Orthorhombic NaMg3CdP3 from first principles

This crystal was derived from CsMg3CdAs3 (Pmm2) by replacing As by P, then replacing Cs by Na.

Structure relaxed by PBEsol in the program VASP. Also run on that structure: the hybrid HSE06 (VASP). Relaxed separately: the machine-learned potential PET-OMat-S and r2SCAN (VASP).

Computing times, on virtual CPUs of a shared Intel Xeon server
Method | k-points | One run
PBEsol (VASP) | 6×6×2 | 52 s on 1 CPU
r2SCAN (VASP) | 6×6×2 | 2.1 min on 1 CPU
mBEEF (VASP) | 6×6×2 | 2.4 min on 1 CPU
HSE06 (VASP) | 5×5×2 | 91 s on 16 CPUs
PET-OMat-S | n/a | under 1 s on 1 CPU
One run is the wall time to compute the 8-atom cell from scratch, at fixed geometry with those k-points, plus any analysis of its bands, orbitals and charges, which differs between methods. Semilocal runs correct the energies, forces and stresses of HSE06 (VASP) for a coarse k-mesh, and a single run's time leaves them out.

A machine-learned potential finds that this structure, once disturbed, distorts and gains at least 43 meV per atom. The formation energy's elemental references include orthorhombic P. The HSE06 k-mesh is coarse, which can put its gap about 0.05 eV off.

The crystal is orthorhombic (Pmm2). Its primitive cell in extended XYZ format, in Å:
8
Lattice="4.2704 0 0 0 4.3058 0 0 0 9.7298" pbc="T T T"
Mg 0 2.153 3.194
Mg 2.135 0 3.176
Mg 2.135 0 6.491
P 0 0 4.773
P 2.135 2.153 1.862
P 2.135 2.153 7.889
Cd 0 2.153 6.478
Na 0 0 0.034

At 0 K, PBEsol finds it unstable, with imaginary vibration at the zone centre (down to 60i cm⁻¹).

Band gap (eV): PBEsol gives 0.59, HSE06 gives 1.23, r2SCAN gives 1.07
Formation energy (eV/atom): PBEsol gives −0.426, PET-OMat-S gives −0.454, r2SCAN gives −0.553
Volume per atom (Å³): PBEsol gives 22.36, PET-OMat-S gives 23.04, r2SCAN gives 22.87
Harmonic-mean electron mass (m_e): PBEsol gives 0.395, HSE06 gives 0.384, r2SCAN gives 0.408
Harmonic-mean hole mass (m_e): PBEsol gives 0.41, HSE06 gives 0.43, r2SCAN gives 0.49
Highest TO phonon at Γ (cm⁻¹): PBEsol gives 354, PET-OMat-S gives 342

In PBEsol the gap is indirect; the valence edge is mainly P p; the conduction edge is mainly Mg p, P s and Na s.